Computed properties of Ra4Sr2Se5S (C2/m)

This crystal was modelled from Ba2SrS3 (Immm) by replacing Ba by Ra, then replacing 83.3% of the S by Se in an ordered pattern.

The geometry is from PBEsol (our DFT code, 540 eV cutoff) under symmetry constraints. Single-point runs followed with the hybrid HSE06 (VASP). Values from the machine-learned potential PET-MAD-S 1.6+D3(BJ) follow a separate relaxation.

Computing times, on virtual CPUs of a shared AMD EPYC server
Method | k-points | One run
PBEsol (our DFT code) | 4×4×4 | 1.7 min on 2 CPUs
r2SCAN (our DFT code) | 4×4×4 | 54 s on 2 CPUs
HSE06 (VASP) | 2×2×2 | not given
HSE12 (VASP) | 2×2×2 | not given
PET-MAD-S 1.6+D3(BJ) | n/a | under 1 s on 1 CPU
One run is the wall time to compute the 12-atom cell from scratch, at fixed geometry with those k-points, plus any analysis of its bands, orbitals and charges, which differs between methods.

Spin-orbit coupling is left out of the properties listed below, though the crystal holds Ra. The formation energy's elemental references include the S8 molecule.

data_Ra4Sr2Se5S
_symmetry_space_group_name_H-M 'C2/m'
_symmetry_Int_Tables_number 12
_cell_length_a 8.029
_cell_length_b 13.89
_cell_length_c 8.028
_cell_angle_alpha 90
_cell_angle_beta 110.24
_cell_angle_gamma 90
loop_
_atom_site_label
_atom_site_fract_x
_atom_site_fract_y
_atom_site_fract_z
Se1 0 0.5 0
S1 0 0 0.5
Se2 0 0.1552 0
Se3 0 0.3463 0.5
Sr1 0.2463 0 0.2524
Ra1 0.2545 0.335 0.2535

Property | PBEsol | HSE06 | PET-MAD-S 1.6+D3(BJ)
Band gap (eV) | 2.05 | 3.03 | n/a
Formation energy (eV/atom) | −1.951 | n/a | −2.257
Volume per atom (Å³) | 35.00 | n/a | 35.64
Mean static permittivity | 16.4 | n/a | n/a
Bulk modulus (GPa) | 40 | n/a | 39

In PBEsol the gap is nearly direct in this ordered cell; the valence edge is mainly Se p; the conduction edge is mainly Ra d and Sr d.

At 0 K, PBEsol finds no imaginary vibration at the zone centre. Its PBEsol energy of mixing from Ra2SrS3 and Ra2SrSe3 in the Immm structure is +4 meV/atom.